Relaxed structures: BaO

In BaO, a fraction x of the Ba atoms was replaced by Ca. Every composition used one cell of 8 atoms with 4 of these sites, and the atoms and the lattice relaxed.

BaO (Fm-3m), relaxed in LDA (VASP):
{"group": "Fm-3m", "cell": {"a": 5.438}, "sites": [["Ba", "4a", 0, 0, 0], ["O", "4b", 0, 0, 0.5]]}

BaO (Fm-3m), relaxed in TM (VASP):
{"group": "Fm-3m", "cell": {"a": 5.531}, "sites": [["Ba", "4a", 0, 0, 0], ["O", "4b", 0, 0, 0.5]]}

Ba3CaO4 (Pm-3m), unstable to distortion according to a learned potential, relaxed in HSE06 (our DFT code):
{"group": "Pm-3m", "cell": {"a": 5.396}, "sites": [["Ba", "3c", 0, 0.5, 0.5], ["Ca", "1a", 0, 0, 0], ["O", "1b", 0.5, 0.5, 0.5], ["O", "3d", 0, 0, 0.5]]}

Ba3CaO4 (Pm-3m), unstable to distortion according to a learned potential, relaxed in PBEsol (our DFT code):
{"group": "Pm-3m", "cell": {"a": 5.359}, "sites": [["Ba", "3c", 0, 0.5, 0.5], ["Ca", "1a", 0, 0, 0], ["O", "1b", 0.5, 0.5, 0.5], ["O", "3d", 0, 0, 0.5]]}

Ba3CaO4 (Pm-3m), unstable to distortion according to a learned potential, relaxed in LDA (VASP):
{"group": "Pm-3m", "cell": {"a": 5.307}, "sites": [["Ba", "3c", 0, 0.5, 0.5], ["Ca", "1a", 0, 0, 0], ["O", "1b", 0.5, 0.5, 0.5], ["O", "3d", 0, 0, 0.5]]}

BaCaO2 (P4/mmm), relaxed in HSE06 (our DFT code):
{"group": "P4/mmm", "cell": {"a": 3.708, "c": 5.223}, "sites": [["Ba", "1d", 0.5, 0.5, 0.5], ["Ca", "1a", 0, 0, 0], ["O", "1b", 0, 0, 0.5], ["O", "1c", 0.5, 0.5, 0]]}

BaCaO2 (P4/mmm), relaxed in PBEsol (our DFT code):
{"group": "P4/mmm", "cell": {"a": 3.685, "c": 5.19}, "sites": [["Ba", "1d", 0.5, 0.5, 0.5], ["Ca", "1a", 0, 0, 0], ["O", "1b", 0, 0, 0.5], ["O", "1c", 0.5, 0.5, 0]]}

BaCaO2 (P4/mmm), relaxed in LDA (VASP):
{"group": "P4/mmm", "cell": {"a": 3.647, "c": 5.137}, "sites": [["Ba", "1d", 0.5, 0.5, 0.5], ["Ca", "1a", 0, 0, 0], ["O", "1b", 0, 0, 0.5], ["O", "1c", 0.5, 0.5, 0]]}

BaCaO2 (P4/mmm), relaxed in TM (VASP):
{"group": "P4/mmm", "cell": {"a": 3.71, "c": 5.232}, "sites": [["Ba", "1d", 0.5, 0.5, 0.5], ["Ca", "1a", 0, 0, 0], ["O", "1b", 0, 0, 0.5], ["O", "1c", 0.5, 0.5, 0]]}

BaCa3O4 (Pm-3m), unstable to distortion according to a learned potential, relaxed in HSE06 (our DFT code):
{"group": "Pm-3m", "cell": {"a": 5.044}, "sites": [["Ba", "1b", 0.5, 0.5, 0.5], ["Ca", "3d", 0, 0, 0.5], ["O", "1a", 0, 0, 0], ["O", "3c", 0, 0.5, 0.5]]}

BaCa3O4 (Pm-3m), unstable to distortion according to a learned potential, relaxed in PBEsol (our DFT code):
{"group": "Pm-3m", "cell": {"a": 5.014}, "sites": [["Ba", "1b", 0.5, 0.5, 0.5], ["Ca", "3d", 0, 0, 0.5], ["O", "1a", 0, 0, 0], ["O", "3c", 0, 0.5, 0.5]]}

BaCa3O4 (Pm-3m), unstable to distortion according to a learned potential, relaxed in LDA (VASP):
{"group": "Pm-3m", "cell": {"a": 4.958}, "sites": [["Ba", "1b", 0.5, 0.5, 0.5], ["Ca", "3d", 0, 0, 0.5], ["O", "1a", 0, 0, 0], ["O", "3c", 0, 0.5, 0.5]]}

CaO (Fm-3m), relaxed in HSE06 (our DFT code):
{"group": "Fm-3m", "cell": {"a": 4.798}, "sites": [["Ca", "4a", 0, 0, 0], ["O", "4b", 0, 0, 0.5]]}

CaO (Fm-3m), relaxed in TM (VASP):
{"group": "Fm-3m", "cell": {"a": 4.812}, "sites": [["Ca", "4a", 0, 0, 0], ["O", "4b", 0, 0, 0.5]]}
